Relaxed structures: Hf2IrSi2

Shear strain was applied to Hf2IrSi2 between [100] and [001]. The strain is the decrease of the right angle between them, in hundredths of a radian. Indices refer to the conventional cell of the ordered crystal (P4/mbm). Only the atoms relaxed in the strained cells.

Hf2IrSi2 (P4/mbm), relaxed in PBEsol (VASP):
{"group": "P4/mbm", "cell": {"a": 6.208, "c": 4.132}, "sites": [["Hf", "4g", 0.1686, 0.6686, 0], ["Ir", "2b", 0, 0, 0.5], ["Si", "4h", 0.1352, 0.3648, 0.5]]}

Hf2IrSi2 (P4/mbm), +1.5% shear strain between [100] and [001], relaxed in r2SCAN (VASP):
{"group": "P2_1/c", "cell": {"a": 4.159, "b": 6.224, "c": 6.224, "beta": 90.86}, "sites": [["Hf", "4e", 0.0001, 0.1687, 0.6688], ["Ir", "2b", 0.5, 0, 0], ["Si", "4e", 0.4995, 0.6347, 0.1348]]}

Hf2IrSi2 (P4/mbm), +1.5% shear strain between [100] and [001], relaxed in PBEsol (VASP):
{"group": "P2_1/c", "cell": {"a": 4.132, "b": 6.208, "c": 6.209, "beta": 90.86}, "sites": [["Hf", "4e", 0.0001, 0.1686, 0.6687], ["Ir", "2b", 0.5, 0, 0], ["Si", "4e", 0.4995, 0.6351, 0.1352]]}

Hf2IrSi2 (P4/mbm), +3% shear strain between [100] and [001], relaxed in r2SCAN (VASP):
{"group": "P2_1/c", "cell": {"a": 4.159, "b": 6.224, "c": 6.224, "beta": 91.72}, "sites": [["Hf", "4e", 0.0002, 0.1686, 0.669], ["Ir", "2b", 0.5, 0, 0], ["Si", "4e", 0.4991, 0.6347, 0.1348]]}

Hf2IrSi2 (P4/mbm), +3% shear strain between [100] and [001], relaxed in PBEsol (VASP):
{"group": "P2_1/c", "cell": {"a": 4.132, "b": 6.208, "c": 6.209, "beta": 91.72}, "sites": [["Hf", "4e", 0.0003, 0.1686, 0.6689], ["Ir", "2b", 0.5, 0, 0], ["Si", "4e", 0.499, 0.6351, 0.1352]]}

Hf2IrSi2 (P4/mbm), +4.5% shear strain between [100] and [001], relaxed in r2SCAN (VASP):
{"group": "P2_1/c", "cell": {"a": 4.16, "b": 6.224, "c": 6.225, "beta": 92.58}, "sites": [["Hf", "4e", 0.0002, 0.1685, 0.6693], ["Ir", "2b", 0.5, 0, 0], ["Si", "4e", 0.4987, 0.6346, 0.1348]]}

Hf2IrSi2 (P4/mbm), +4.5% shear strain between [100] and [001], relaxed in PBEsol (VASP):
{"group": "P2_1/c", "cell": {"a": 4.133, "b": 6.208, "c": 6.21, "beta": 92.58}, "sites": [["Hf", "4e", 0.0003, 0.1685, 0.6692], ["Ir", "2b", 0.5, 0, 0], ["Si", "4e", 0.4985, 0.6349, 0.1352]]}
